Relaxed structures: Si

One point defect at a time was put into pure Si: Si vacancy (site 2 of 4); Si vacancy (site 3 of 4); Si vacancy (site 4 of 4). The perfect cell has 48 atoms. Its lattice was held, and the atoms relaxed.

A neutral Si vacancy (site 2 of 4) in Si (C2/m), 48-atom cell, spin-polarized, relaxed in PBE (VASP):
47
Lattice="-6.1983 -5.801 -6.3124 -6.1983 5.801 -6.3124 7.7069 -5.801 -6.3196" pbc="T T T"
Si -5.742 -3.856 -16.772
Si -1.978 -7.74 -15.251
Si -1.978 -3.862 -15.251
Si -4.358 -3.87 -14.815
Si -4.568 -5.801 -13.419
Si -4.587 -1.937 -13.429
Si -1.395 -7.737 -12.988
Si -1.395 -3.865 -12.988
Si -8.399 -1.947 -12.987
Si -2.518 -5.801 -12.276
Si -2.533 -1.934 -12.278
Si -9.509 0 -12.264
Si 0.664 -7.705 -11.845
Si 0.664 -3.897 -11.845
Si -6.333 -1.94 -11.847
Si 0.636 0 -11.838
Si 0.456 -1.945 -10.46
Si -6.557 0 -10.486
Si 0.386 -5.801 -10.423
Si -6.524 -3.851 -10.422
Si -1.997 -5.801 -10.001
Si -1.942 -1.96 -10.025
Si -8.921 0 -10.003
Si -1.942 1.96 -10.025
Si -2.77 -7.742 -8.932
Si 4.212 -5.801 -8.937
Si -2.77 -3.86 -8.932
Si -2.452 0 -8.915
Si 1.824 -5.801 -8.502
Si -5.141 -3.761 -8.46
Si 1.84 -1.931 -8.503
Si -5.141 3.761 -8.46
Si -5.35 -5.801 -7.127
Si 1.611 -3.864 -7.116
Si -5.339 -1.705 -7.138
Si -5.339 1.705 -7.138
Si 4.782 -5.801 -6.676
Si -2.201 -3.854 -6.674
Si -2.113 0 -6.629
Si 3.666 -3.867 -5.966
Si -3.316 -1.905 -5.96
Si -3.316 1.905 -5.96
Si -0.135 -3.861 -5.535
Si -0.069 0 -5.467
Si -0.326 -1.95 -4.109
Si -2.713 -1.927 -3.701
Si -2.713 1.927 -3.701

A neutral Si vacancy (site 3 of 4) in Si (C2/m), 48-atom cell, spin-polarized, relaxed in PBE (VASP):
47
Lattice="-6.1983 -5.801 -6.3124 -6.1983 5.801 -6.3124 7.7069 -5.801 -6.3196" pbc="T T T"
Si -5.766 -3.86 -16.766
Si -1.956 -7.65 -15.373
Si -1.956 -3.952 -15.373
Si -4.333 -3.873 -14.849
Si -4.572 -5.801 -13.446
Si -4.576 -1.949 -13.442
Si -1.405 -7.69 -13.062
Si -1.405 -3.912 -13.062
Si -8.545 -1.745 -12.757
Si -2.538 -5.801 -12.258
Si -2.513 -1.977 -12.264
Si 0.622 -7.723 -11.85
Si 0.622 -3.879 -11.85
Si -6.344 -1.922 -11.862
Si 0.711 0 -11.829
Si 0.432 -1.941 -10.454
Si -6.425 0 -10.467
Si 0.413 -5.801 -10.439
Si -6.542 -3.861 -10.447
Si -8.83 0 -10.403
Si -1.974 -5.801 -9.977
Si -1.942 -1.985 -9.969
Si -1.942 1.985 -9.969
Si -2.708 0 -8.952
Si 4.219 -5.801 -8.892
Si -2.74 -7.689 -8.802
Si -2.74 -3.913 -8.802
Si 1.836 -5.801 -8.5
Si -5.124 -3.868 -8.497
Si 1.866 -1.928 -8.536
Si -5.089 0 -8.489
Si -5.239 -5.801 -7.119
Si 1.622 -3.852 -7.13
Si -5.328 -1.932 -7.099
Si -5.328 1.932 -7.099
Si -2.147 0 -6.687
Si 4.804 -5.801 -6.629
Si -2.346 -4.056 -6.444
Si 3.685 -3.824 -5.952
Si -3.293 -1.947 -5.931
Si -3.293 1.947 -5.931
Si -0.145 -3.879 -5.55
Si -0.109 0 -5.53
Si -0.343 -1.94 -4.135
Si -2.722 -1.925 -3.671
Si -2.722 1.925 -3.671
Si 1.075 -1.933 -2.184

A neutral Si vacancy (site 4 of 4) in Si (C2/m), 48-atom cell, spin-polarized, relaxed in PBE (VASP):
47
Lattice="-6.1983 -5.801 -6.3124 -6.1983 5.801 -6.3124 7.7069 -5.801 -6.3196" pbc="T T T"
Si -5.791 -3.874 -16.673
Si -1.976 -7.789 -15.246
Si -1.976 -3.813 -15.246
Si -4.351 -3.856 -14.762
Si -4.617 -5.801 -13.394
Si -4.545 -1.92 -13.362
Si -8.341 -1.942 -12.964
Si -1.409 -7.783 -12.949
Si -1.409 -3.819 -12.949
Si -2.519 -5.801 -12.276
Si -9.487 0 -12.204
Si -2.52 -1.887 -12.145
Si 0.649 -7.753 -11.767
Si 0.649 -3.849 -11.767
Si -6.304 -1.931 -11.797
Si 0.647 0 -11.766
Si 0.437 -5.801 -10.399
Si -6.503 -3.867 -10.4
Si 0.407 -1.927 -10.361
Si -6.54 0 -10.404
Si -1.946 -5.801 -10.01
Si -8.922 0 -9.941
Si -1.969 -1.845 -9.833
Si -1.969 1.845 -9.833
Si -2.713 -7.726 -8.911
Si 4.249 -5.801 -8.924
Si -2.713 -3.876 -8.911
Si 1.862 -5.801 -8.462
Si -2.8 0 -8.463
Si -5.092 -3.861 -8.446
Si 1.848 -1.945 -8.449
Si -5.207 0 -8.422
Si -5.327 -5.801 -7.051
Si 1.654 -3.881 -7.049
Si -5.298 -1.926 -7.032
Si -5.298 1.926 -7.032
Si -2.143 -3.859 -6.652
Si 4.811 -5.801 -6.642
Si -3.102 -1.758 -6.14
Si -3.102 1.758 -6.14
Si 3.679 -3.914 -5.833
Si -0.106 -3.87 -5.485
Si -0.142 0 -5.448
Si -0.305 -1.934 -4.087
Si -2.691 -1.884 -3.786
Si -2.691 1.884 -3.786
Si 1.106 -1.94 -2.134
